Relaxed structures: LiPbGe

In LiPbGe, every Ge atom was replaced by Si or Sn. Each began in the structure of LiPbGe, and the atoms and the lattice relaxed within its symmetry.

LiPbGe (P63/mmc), unstable to distortion according to a learned potential, relaxed in AM05 (VASP):
{"group": "P6_3/mmc", "cell": {"a": 5.014, "c": 6.087}, "sites": [["Ge", "2c", "1/3", "2/3", 0.25], ["Li", "2a", 0, 0, 0], ["Pb", "2d", "1/3", "2/3", 0.75]]}

LiPbGe (P63/mmc), unstable to distortion according to a learned potential, relaxed in r2SCAN (our DFT code):
{"group": "P6_3/mmc", "cell": {"a": 5.039, "c": 6.135}, "sites": [["Ge", "2c", "1/3", "2/3", 0.25], ["Li", "2a", 0, 0, 0], ["Pb", "2d", "1/3", "2/3", 0.75]]}

LiPbGe (P63/mmc), unstable to distortion according to a learned potential, relaxed in LDA (SIESTA):
{"group": "P6_3/mmc", "cell": {"a": 4.984, "c": 6.051}, "sites": [["Ge", "2c", "1/3", "2/3", 0.25], ["Li", "2a", 0, 0, 0], ["Pb", "2d", "1/3", "2/3", 0.75]]}

LiPbSi (P63/mmc), unstable to distortion according to a learned potential, relaxed in AM05 (VASP):
{"group": "P6_3/mmc", "cell": {"a": 4.929, "c": 5.88}, "sites": [["Li", "2a", 0, 0, 0], ["Pb", "2d", "1/3", "2/3", 0.75], ["Si", "2c", "1/3", "2/3", 0.25]]}

LiPbSi (P63/mmc), unstable to distortion according to a learned potential, relaxed in LDA (SIESTA):
{"group": "P6_3/mmc", "cell": {"a": 4.913, "c": 5.871}, "sites": [["Li", "2a", 0, 0, 0], ["Pb", "2d", "1/3", "2/3", 0.75], ["Si", "2c", "1/3", "2/3", 0.25]]}

LiPbSn (P63/mmc), unstable to distortion according to a learned potential, relaxed in AM05 (VASP):
{"group": "P6_3/mmc", "cell": {"a": 5.287, "c": 6.374}, "sites": [["Li", "2a", 0, 0, 0], ["Pb", "2d", "1/3", "2/3", 0.75], ["Sn", "2c", "1/3", "2/3", 0.25]]}

LiPbSn (P63/mmc), unstable to distortion according to a learned potential, relaxed in r2SCAN (our DFT code):
{"group": "P6_3/mmc", "cell": {"a": 5.318, "c": 6.426}, "sites": [["Li", "2a", 0, 0, 0], ["Pb", "2d", "1/3", "2/3", 0.75], ["Sn", "2c", "1/3", "2/3", 0.25]]}

LiPbSn (P63/mmc), unstable to distortion according to a learned potential, relaxed in LDA (SIESTA):
{"group": "P6_3/mmc", "cell": {"a": 5.241, "c": 6.321}, "sites": [["Li", "2a", 0, 0, 0], ["Pb", "2d", "1/3", "2/3", 0.75], ["Sn", "2c", "1/3", "2/3", 0.25]]}

LiPbSi (P63/mmc), held on the lattice of LiPbGe, relaxed in PBEsol (our DFT code):
{"group": "P6_3/mmc", "cell": {"a": 5.011, "c": 6.081}, "sites": [["Li", "2a", 0, 0, 0], ["Pb", "2d", "1/3", "2/3", 0.75], ["Si", "2c", "1/3", "2/3", 0.25]]}

LiPbSi (P63/mmc), held on the lattice of LiPbGe, relaxed in AM05 (VASP):
{"group": "P6_3/mmc", "cell": {"a": 5.014, "c": 6.086}, "sites": [["Li", "2a", 0, 0, 0], ["Pb", "2d", "1/3", "2/3", 0.75], ["Si", "2c", "1/3", "2/3", 0.25]]}

LiPbSi (P63/mmc), held on the lattice of LiPbGe, relaxed in r2SCAN (our DFT code):
{"group": "P6_3/mmc", "cell": {"a": 5.04, "c": 6.132}, "sites": [["Li", "2a", 0, 0, 0], ["Pb", "2d", "1/3", "2/3", 0.75], ["Si", "2c", "1/3", "2/3", 0.25]]}

LiPbSi (P63/mmc), held on the lattice of LiPbGe, relaxed in LDA (SIESTA):
{"group": "P6_3/mmc", "cell": {"a": 4.983, "c": 6.051}, "sites": [["Li", "2a", 0, 0, 0], ["Pb", "2d", "1/3", "2/3", 0.75], ["Si", "2c", "1/3", "2/3", 0.25]]}
